Relaxed structures: PdAuCuSn2

Films of PdAuCuSn2 with (11-20) faces were cut to different thicknesses. Each has the bulk's composition, and bare surfaces. Indices refer to the conventional cell of the ordered crystal (P3m1). The in-plane lattice was held at the bulk's, and all atoms relaxed.

PdAuCuSn2 (P3m1), relaxed in r2SCAN:
{"group": "P3m1", "cell": {"a": 4.422, "c": 5.569}, "sites": [["Au", "1c", "2/3", "1/3", 0.0054], ["Cu", "1a", 0, 0, 0.7833], ["Pd", "1c", "2/3", "1/3", 0.5014], ["Sn", "1a", 0, 0, 0.2652], ["Sn", "1b", "1/3", "2/3", 0.6946]]}

PdAuCuSn2 (P3m1), relaxed in PBEsol:
{"group": "P3m1", "cell": {"a": 4.397, "c": 5.525}, "sites": [["Au", "1c", "2/3", "1/3", 0.005], ["Cu", "1a", 0, 0, 0.7811], ["Pd", "1c", "2/3", "1/3", 0.5019], ["Sn", "1a", 0, 0, 0.2649], ["Sn", "1b", "1/3", "2/3", 0.6971]]}

The (11-20) surface of PdAuCuSn2 (P3m1), 4.4 Å film, relaxed in r2SCAN:
10
Lattice="5.5717 0 0 0 7.6572 0 0 0 15.1985" pbc="T T F"
Sn 1.544 0.517 6.12
Sn 4.113 4.335 6.203
Cu 1.353 4.335 6.435
Pd 2.781 2.426 7.607
Au 5.53 2.426 7.608
Pd 2.781 6.254 7.592
Au 5.53 6.254 7.591
Cu 1.353 0.506 8.763
Sn 4.113 0.506 8.996
Sn 1.544 4.346 9.079

The (11-20) surface of PdAuCuSn2 (P3m1), 4.4 Å film, relaxed in PBEsol:
10
Lattice="5.5247 0 0 0 7.6163 0 0 0 15.1985" pbc="T T F"
Sn 1.529 0.516 6.118
Sn 4.078 4.31 6.203
Cu 1.342 4.311 6.431
Pd 2.758 2.413 7.609
Au 5.486 2.413 7.61
Pd 2.758 6.221 7.59
Au 5.486 6.221 7.588
Cu 1.342 0.502 8.768
Sn 4.078 0.502 8.996
Sn 1.529 4.325 9.081

The (11-20) surface of PdAuCuSn2 (P3m1), 6.6 Å film, relaxed in r2SCAN:
15
Lattice="5.5717 0 0 0 7.6572 0 0 0 17.3971" pbc="T T F"
Sn 1.706 1.263 6.322
Cu 1.227 3.824 6.37
Sn 4.038 3.924 6.513
Au 5.556 6.263 6.792
Pd 2.75 6.409 6.772
Sn 4.114 0.096 8.699
Cu 1.283 0.153 8.699
Pd 2.787 2.439 8.699
Au 5.553 2.604 8.699
Sn 1.676 4.944 8.699
Au 5.556 6.263 10.605
Pd 2.75 6.409 10.625
Sn 4.038 3.924 10.884
Cu 1.227 3.824 11.027
Sn 1.706 1.263 11.075

The (11-20) surface of PdAuCuSn2 (P3m1), 6.6 Å film, relaxed in PBEsol:
15
Lattice="5.5247 0 0 0 7.6163 0 0 0 17.3971" pbc="T T F"
Sn 1.653 1.255 6.339
Cu 1.236 3.827 6.359
Sn 4.017 3.9 6.543
Au 5.514 6.253 6.78
Pd 2.729 6.362 6.767
Cu 1.286 0.13 8.699
Sn 4.079 0.083 8.699
Pd 2.765 2.424 8.699
Au 5.515 2.569 8.699
Sn 1.637 4.916 8.699
Au 5.514 6.253 10.617
Pd 2.729 6.362 10.63
Sn 4.017 3.9 10.854
Cu 1.236 3.827 11.038
Sn 1.653 1.255 11.058

The (11-20) surface of PdAuCuSn2 (P3m1), 8.8 Å film, relaxed in r2SCAN:
20
Lattice="5.5717 0 0 0 7.6572 0 0 0 19.5956" pbc="T T F"
Sn 1.527 1.188 6.212
Cu 1.217 3.766 6.534
Sn 4.039 3.931 6.49
Pd 2.786 6.413 6.748
Au 0.011 6.214 6.761
Pd 2.759 2.429 8.535
Cu 1.265 0.093 8.593
Sn 4.15 0.079 8.66
Au 5.528 2.727 8.767
Sn 1.793 5.063 8.773
Sn 1.793 1.235 10.822
Au 5.528 6.556 10.829
Sn 4.15 3.908 10.936
Cu 1.265 3.922 11.003
Pd 2.759 6.258 11.06
Au 0.011 2.385 12.834
Pd 2.786 2.584 12.848
Sn 4.039 0.103 13.106
Cu 1.217 7.595 13.062
Sn 1.527 5.017 13.383

The (11-20) surface of PdAuCuSn2 (P3m1), 8.8 Å film, relaxed in PBEsol:
20
Lattice="5.5247 0 0 0 7.6163 0 0 0 19.5956" pbc="T T F"
Sn 1.523 1.19 6.234
Cu 1.233 3.773 6.531
Sn 4.022 3.906 6.53
Pd 2.754 6.361 6.747
Au 0.004 6.208 6.754
Cu 1.254 0.09 8.599
Pd 2.739 2.43 8.561
Sn 4.098 0.06 8.685
Au 5.494 2.675 8.756
Sn 1.74 5.041 8.777
Sn 1.74 1.233 10.818
Au 5.494 6.483 10.84
Sn 4.098 3.868 10.911
Cu 1.254 3.898 10.997
Pd 2.739 6.238 11.034
Au 0.004 2.4 12.841
Pd 2.754 2.553 12.849
Sn 4.022 0.097 13.066
Cu 1.233 7.581 13.065
Sn 1.523 4.998 13.362
